Relaxed structures: RbNa2Bi

The amount of As in RbNa2Bi was varied, by putting it in place of one Bi atom in cells of 32 and 16 atoms. In each cell the atoms and the lattice relaxed.

RbNa2Bi (Pmmn), relaxed in r2SCAN+D3(BJ) (doubtful: it relaxed to a cell whose proportions differ from the given one's by over 8%):
{"group": "Pmmn", "origin": 2, "cell": {"a": 5.453, "b": 7.448, "c": 7.183}, "sites": [["Bi", "2b", 0.25, 0.75, 0.7159], ["Na", "4e", 0.25, 0.03, 0.3777], ["Rb", "2a", 0.25, 0.25, 0.9013]]}

RbNa2Bi (Pmmn), relaxed in CAM-B3LYP:
{"group": "Pmmn", "origin": 2, "cell": {"a": 5.427, "b": 7.182, "c": 7.854}, "sites": [["Bi", "2b", 0.25, 0.75, 0.7107], ["Na", "4e", 0.25, 0.0308, 0.3957], ["Rb", "2a", 0.25, 0.25, 0.9326]]}

As substituting for Bi in RbNa2Bi (Pmmn), 12.5% As, relaxed in HSE06:
{"group": "Imm2", "cell": {"a": 10.883, "b": 14.462, "c": 15.409}, "sites": [["As", "2a", 0, 0, 0.8472], ["Bi", "2a", 0, 0, 0.3577], ["Bi", "2b", 0, 0.5, 0.3624], ["Bi", "2b", 0, 0.5, 0.8568], ["Bi", "8e", 0.2497, 0.2519, 0.1426], ["Na", "4d", 0, 0.1336, 0.697], ["Na", "4d", 0, 0.1419, 0.1976], ["Na", "4d", 0, 0.361, 0.6916], ["Na", "4d", 0, 0.3627, 0.1986], ["Na", "8e", 0.2407, 0.1074, 0.8069], ["Na", "8e", 0.249, 0.3887, 0.8048], ["Rb", "4c", 0.2387, 0, 0.0356], ["Rb", "4c", 0.2479, 0.5, 0.0372], ["Rb", "4d", 0, 0.2464, 0.9597], ["Rb", "4d", 0, 0.2496, 0.462]]}

As substituting for Bi in RbNa2Bi (Pmmn), 12.5% As, relaxed in PBEsol:
{"group": "Imm2", "cell": {"a": 10.827, "b": 14.334, "c": 15.179}, "sites": [["As", "2b", 0, 0.5, 0.1514], ["Bi", "2a", 0, 0, 0.1405], ["Bi", "2a", 0, 0, 0.636], ["Bi", "2b", 0, 0.5, 0.6391], ["Bi", "8e", 0.2497, 0.2488, 0.8596], ["Na", "4d", 0, 0.1364, 0.8034], ["Na", "4d", 0, 0.1365, 0.3105], ["Na", "4d", 0, 0.3601, 0.8036], ["Na", "4d", 0, 0.3674, 0.3052], ["Na", "8e", 0.2407, 0.3911, 0.1917], ["Na", "8e", 0.2488, 0.1129, 0.1928], ["Rb", "4c", 0.2378, 0.5, 0.9641], ["Rb", "4c", 0.2474, 0, 0.9611], ["Rb", "4d", 0, 0.2498, 0.5392], ["Rb", "4d", 0, 0.2539, 0.0413]]}

As substituting for Bi in RbNa2Bi (Pmmn), 12.5% As, relaxed in r2SCAN:
{"group": "Imm2", "cell": {"a": 10.871, "b": 14.563, "c": 15.22}, "sites": [["As", "2b", 0, 0.5, 0.1537], ["Bi", "2a", 0, 0, 0.1437], ["Bi", "2a", 0, 0, 0.6379], ["Bi", "2b", 0, 0.5, 0.6429], ["Bi", "8e", 0.2498, 0.2481, 0.8567], ["Na", "4d", 0, 0.1377, 0.8023], ["Na", "4d", 0, 0.1392, 0.3095], ["Na", "4d", 0, 0.3573, 0.803], ["Na", "4d", 0, 0.366, 0.304], ["Na", "8e", 0.2405, 0.3932, 0.1923], ["Na", "8e", 0.2489, 0.1108, 0.1942], ["Rb", "4c", 0.2378, 0.5, 0.9629], ["Rb", "4c", 0.2479, 0, 0.9611], ["Rb", "4d", 0, 0.2502, 0.5397], ["Rb", "4d", 0, 0.2534, 0.042]]}

As substituting for Bi in RbNa2Bi (Pmmn), 12.5% As, relaxed in CAM-B3LYP:
{"group": "Imm2", "cell": {"a": 10.759, "b": 14.32, "c": 15.535}, "sites": [["As", "2b", 0, 0.5, 0.1546], ["Bi", "2a", 0, 0, 0.1455], ["Bi", "2a", 0, 0, 0.6402], ["Bi", "2b", 0, 0.5, 0.6448], ["Bi", "8e", 0.2498, 0.248, 0.8551], ["Na", "4d", 0, 0.1388, 0.7989], ["Na", "4d", 0, 0.1411, 0.3053], ["Na", "4d", 0, 0.357, 0.8008], ["Na", "4d", 0, 0.3651, 0.3005], ["Na", "8e", 0.2407, 0.3939, 0.1955], ["Na", "8e", 0.2493, 0.1098, 0.1978], ["Rb", "4c", 0.2401, 0.5, 0.968], ["Rb", "4c", 0.2482, 0, 0.9661], ["Rb", "4d", 0, 0.2504, 0.5345], ["Rb", "4d", 0, 0.2524, 0.0367]]}

As substituting for Bi in RbNa2Bi (Pmmn), 25% As, relaxed in HSE06:
{"group": "Fmm2", "cell": {"a": 10.772, "b": 14.414, "c": 15.214}, "sites": [["As", "4a", 0, 0, 0.5952], ["Bi", "4a", 0, 0, 0.1147], ["Bi", "8b", 0.25, 0.25, 0.3928], ["Na", "8c", 0, 0.1289, 0.4386], ["Na", "8c", 0, 0.1452, 0.955], ["Na", "16e", 0.2376, 0.1077, 0.557], ["Rb", "8c", 0, 0.2467, 0.7093], ["Rb", "8d", 0.2313, 0, 0.7852]]}

As substituting for Bi in RbNa2Bi (Pmmn), 25% As, relaxed in PBEsol:
{"group": "Fmm2", "cell": {"a": 10.719, "b": 14.303, "c": 14.947}, "sites": [["As", "4a", 0, 0, 0.5969], ["Bi", "4a", 0, 0, 0.1181], ["Bi", "8b", 0.25, 0.25, 0.3905], ["Na", "8c", 0, 0.1266, 0.4351], ["Na", "8c", 0, 0.1446, 0.9546], ["Na", "16e", 0.2373, 0.1091, 0.5589], ["Rb", "8c", 0, 0.246, 0.7078], ["Rb", "8d", 0.2291, 0, 0.7866]]}

As substituting for Bi in RbNa2Bi (Pmmn), 25% As, relaxed in r2SCAN:
{"group": "Fmm2", "cell": {"a": 10.759, "b": 14.517, "c": 15.006}, "sites": [["As", "4a", 0, 0, 0.5944], ["Bi", "4a", 0, 0, 0.1147], ["Bi", "8b", 0.25, 0.25, 0.3935], ["Na", "8c", 0, 0.1288, 0.4368], ["Na", "8c", 0, 0.1461, 0.9549], ["Na", "16e", 0.2374, 0.1071, 0.5579], ["Rb", "8c", 0, 0.2463, 0.7074], ["Rb", "8d", 0.2298, 0, 0.787]]}

As substituting for Bi in RbNa2Bi (Pmmn), 25% As, relaxed in r2SCAN+D3(BJ) (doubtful: it relaxed to a cell whose proportions differ from the given one's by over 8%):
{"group": "Fmm2", "cell": {"a": 10.684, "b": 14.734, "c": 14.055}, "sites": [["As", "4a", 0, 0, 0.9063], ["Bi", "4a", 0, 0, 0.3809], ["Bi", "8b", 0.25, 0.25, 0.1075], ["Na", "8c", 0, 0.1258, 0.074], ["Na", "8c", 0, 0.1493, 0.5456], ["Na", "16e", 0.2366, 0.1067, 0.9371], ["Rb", "8c", 0, 0.2445, 0.8018], ["Rb", "8d", 0.2228, 0, 0.7034]]}

As substituting for Bi in RbNa2Bi (Pmmn), 25% As, relaxed in CAM-B3LYP:
{"group": "Fmm2", "cell": {"a": 10.655, "b": 14.25, "c": 15.375}, "sites": [["As", "4a", 0, 0, 0.5941], ["Bi", "4a", 0, 0, 0.1108], ["Bi", "8b", 0.25, 0.25, 0.3951], ["Na", "8c", 0, 0.1318, 0.4435], ["Na", "8c", 0, 0.1449, 0.9552], ["Na", "16e", 0.2386, 0.1065, 0.5545], ["Rb", "8c", 0, 0.2477, 0.713], ["Rb", "8d", 0.2347, 0, 0.7816]]}
